Relaxed structures: CuFeCoAu

Biaxial strain was applied to CuFeCoAu in the (001) plane. Positive strain is tensile. Indices refer to the conventional cell of the ordered crystal (Pmm2). On the tetragonal axes of the simpler crystal in which Fe and Cu aren't told apart, (001) is of the type {001}. The atoms and the rest of the lattice relaxed, so that the only stress is the imposed one.

CuFeCoAu (Pmm2), spin-polarized, relaxed in PBE (GPAW):
{"group": "Pmm2", "cell": {"a": 2.986, "b": 3.023, "c": 5.954}, "sites": [["Au", "1d", 0.5, 0.5, 0.749], ["Co", "1d", 0.5, 0.5, 0.2391], ["Cu", "1a", 0, 0, 0.4737], ["Fe", "1a", 0, 0, 0.0383]]}

CuFeCoAu (Pmm2), -1.6% biaxial strain in the (001) plane, spin-polarized, relaxed in PBE (GPAW):
{"group": "Pmm2", "cell": {"a": 2.936, "b": 2.977, "c": 6.146}, "sites": [["Au", "1d", 0.5, 0.5, 0.7493], ["Co", "1d", 0.5, 0.5, 0.2382], ["Cu", "1a", 0, 0, 0.4719], ["Fe", "1a", 0, 0, 0.0406]]}

CuFeCoAu (Pmm2), -0.8% biaxial strain in the (001) plane, spin-polarized, relaxed in PBE (GPAW):
{"group": "Pmm2", "cell": {"a": 2.96, "b": 3.001, "c": 6.047}, "sites": [["Au", "1d", 0.5, 0.5, 0.7492], ["Co", "1d", 0.5, 0.5, 0.2386], ["Cu", "1a", 0, 0, 0.4727], ["Fe", "1a", 0, 0, 0.0394]]}

CuFeCoAu (Pmm2), +0.8% biaxial strain in the (001) plane, spin-polarized, relaxed in PBE (GPAW):
{"group": "Pmm2", "cell": {"a": 3.007, "b": 3.05, "c": 5.869}, "sites": [["Au", "1d", 0.5, 0.5, 0.7485], ["Co", "1d", 0.5, 0.5, 0.2396], ["Cu", "1a", 0, 0, 0.4748], ["Fe", "1a", 0, 0, 0.0372]]}

CuFeCoAu (Pmm2), +1.6% biaxial strain in the (001) plane, spin-polarized, relaxed in PBE (GPAW):
{"group": "Pmm2", "cell": {"a": 3.031, "b": 3.074, "c": 5.798}, "sites": [["Au", "1d", 0.5, 0.5, 0.748], ["Co", "1d", 0.5, 0.5, 0.2401], ["Cu", "1a", 0, 0, 0.4759], ["Fe", "1a", 0, 0, 0.036]]}

CuFeCoAu (Pmm2), +1.6% biaxial strain in the (001) plane, other dimensions held, spin-polarized, relaxed in PBE (GPAW):
{"group": "Pmm2", "cell": {"a": 3.031, "b": 3.074, "c": 5.955}, "sites": [["Au", "1d", 0.5, 0.5, 0.7491], ["Co", "1d", 0.5, 0.5, 0.2384], ["Cu", "1a", 0, 0, 0.4743], ["Fe", "1a", 0, 0, 0.0383]]}
